Relaxed structures: SnSi3C2Ge2

In SnSi3C2Ge2, every Sn atom was replaced by Nb, Ta or Pb. Each began in the structure of SnSi3C2Ge2, and the atoms and the lattice relaxed within its symmetry.

PbSi3C2Ge2 (Cm), unstable to distortion according to a learned potential, relaxed in PBE (GPAW):
{"group": "Cm", "cell": {"a": 16.83, "b": 3.096, "c": 5.335, "beta": 96.77}, "sites": [["C", "2a", 0.4444, 0.5, 0.2878], ["C", "2a", 0.4499, 0, "19/24"], ["Ge", "2a", 0.1274, 0, 0.7538], ["Ge", "2a", 0.1358, 0.5, 0.1837], ["Pb", "2a", 0.3024, 0, 0.7238], ["Si", "2a", 0.3283, 0.5, 0.2366], ["Si", "2a", 0.4788, 0.5, 0.6355], ["Si", "2a", 0.4831, 0, 0.1371]]}
